Relaxed structures: Cd2HgS2Te

In Cd2HgS2Te, every Cd atom was replaced by Mg, Mn, Zn or Pb. Each began in the structure of Cd2HgS2Te, and the atoms and the lattice relaxed within its symmetry.

Cd2HgS2Te (I-4m2), relaxed in PBEsol (VASP):
{"group": "I-4m2", "cell": {"a": 4.314, "c": 18.039}, "sites": [["Cd", "4e", 0, 0, 0.3468], ["Hg", "2a", 0, 0, 0], ["S", "4f", 0, 0.5, 0.5774], ["Te", "2c", 0, 0.5, 0.25]]}

Mg2HgS2Te (I-4m2), relaxed in r2SCAN (GPAW):
{"group": "I-4m2", "cell": {"a": 4.289, "c": 17.754}, "sites": [["Hg", "2a", 0, 0, 0], ["Mg", "4e", 0, 0, 0.3469], ["S", "4f", 0, 0.5, 0.5821], ["Te", "2c", 0, 0.5, 0.25]]}

Mn2HgS2Te (I-4m2), spin-polarized, not the ground state, relaxed in r2SCAN (GPAW):
{"group": "I-4m2", "cell": {"a": 4.24, "c": 17.744}, "sites": [["Hg", "2a", 0, 0, 0], ["Mn", "4e", 0, 0, 0.3467], ["S", "4f", 0, 0.5, 0.5841], ["Te", "2c", 0, 0.5, 0.25]]}

Zn2HgS2Te (I-4m2), relaxed in r2SCAN (GPAW):
{"group": "I-4m2", "cell": {"a": 4.102, "c": 17.465}, "sites": [["Hg", "2a", 0, 0, 0], ["S", "4f", 0, 0.5, 0.5894], ["Te", "2c", 0, 0.5, 0.25], ["Zn", "4e", 0, 0, 0.3411]]}

Pb2HgS2Te (I-4m2), unstable to distortion according to a learned potential, relaxed in r2SCAN (GPAW):
{"group": "I-4m2", "cell": {"a": 4.551, "c": 20.478}, "sites": [["Hg", "2a", 0, 0, 0], ["Pb", "4e", 0, 0, 0.3545], ["S", "4f", 0, 0.5, 0.5633], ["Te", "2c", 0, 0.5, 0.25]]}

Mg2HgS2Te (I-4m2), held on the lattice of Cd2HgS2Te, relaxed in PBEsol (VASP):
{"group": "I-4m2", "cell": {"a": 4.317, "c": 18.021}, "sites": [["Hg", "2a", 0, 0, 0], ["Mg", "4e", 0, 0, 0.3475], ["S", "4f", 0, 0.5, 0.5806], ["Te", "2c", 0, 0.5, 0.25]]}

Mg2HgS2Te (I-4m2), held on the lattice of Cd2HgS2Te, relaxed in r2SCAN (GPAW):
{"group": "I-4m2", "cell": {"a": 4.358, "c": 18.094}, "sites": [["Hg", "2a", 0, 0, 0], ["Mg", "4e", 0, 0, 0.3467], ["S", "4f", 0, 0.5, 0.5819], ["Te", "2c", 0, 0.5, 0.25]]}
